Monoclinic K2SnGeI6 from first principles

This crystal was built from RbGeCl3 (P21/m) by replacing 50% of the Ge by Sn in an ordered pattern, then replacing Rb by K, then replacing Cl by I.

VASP relaxed the cell in r2SCAN, with PBE PAW potentials (K_sv, Ge_d, Sn_d, I), a 500 eV cutoff, Gaussian smearing of 0.02 eV. That geometry also served for the hybrid HSE06@PBE (GPAW). A copy was also relaxed with PBEsol (GPAW).

Computing times, on virtual CPUs of a shared Intel Xeon server
Method | k-points | One run
r2SCAN (VASP) | 5×3×3 | not given
r2SCAN (GPAW) | 5×3×3 | 4.6 min on 4 CPUs
PBEsol (GPAW) | 5×3×3 | 3.5 min on 2 CPUs
r2SCAN+D3(BJ) (GPAW) | 5×3×3 | 4.7 min on 4 CPUs
HSE06@PBE (GPAW) | 3×2×2 | 95 s on 4 CPUs
One run is the wall time to compute the 10-atom cell from scratch, at fixed geometry with those k-points, plus any analysis of its bands, orbitals and charges, which differs between methods.

Spin-orbit coupling is left out of the properties listed below, though the crystal holds I. The formation energy's elemental references include the I2 molecule.

Band gap (eV): r2SCAN gives 2.23, HSE06@PBE gives 2.52, PBEsol gives 1.39
Formation energy (eV/atom): r2SCAN gives −1.054, PBEsol gives −1.009
Volume per atom (Å³): r2SCAN gives 43.82, PBEsol gives 41.15
Harmonic-mean electron mass (m_e): r2SCAN gives 0.357

In r2SCAN the gap is indirect; the valence edge is mainly I p and Sn s; the conduction edge is mainly Sn p and Ge p.

At 0 K, the machine-learned potential PET-MAD-S 1.6 finds a vibration that is very soft or unstable.

The crystal is monoclinic (Pm). Its primitive cell in POSCAR format:
K2SnGeI6
1.0
0 1.9718 6.0889
-8.4516 0 0
0 -8.6029 -0.2728
I Sn Ge K
6 1 1 2
Direct
0.581 0.25 0.0895
0.4005 0.75 0.9032
0.8357 0.4993 0.6993
0.1669 0.9873 0.3119
0.8357 0.0007 0.6993
0.1669 0.5127 0.3119
0.0325 0.25 0.072
0.9883 0.75 0.919
0.3127 0.25 0.661
0.6797 0.75 0.3328

K has 7 I at 3.50 to 3.87 Å; Sn has 6 I at 2.94 to 3.69 Å; Ge has 3 I at 2.69 to 2.79 Å.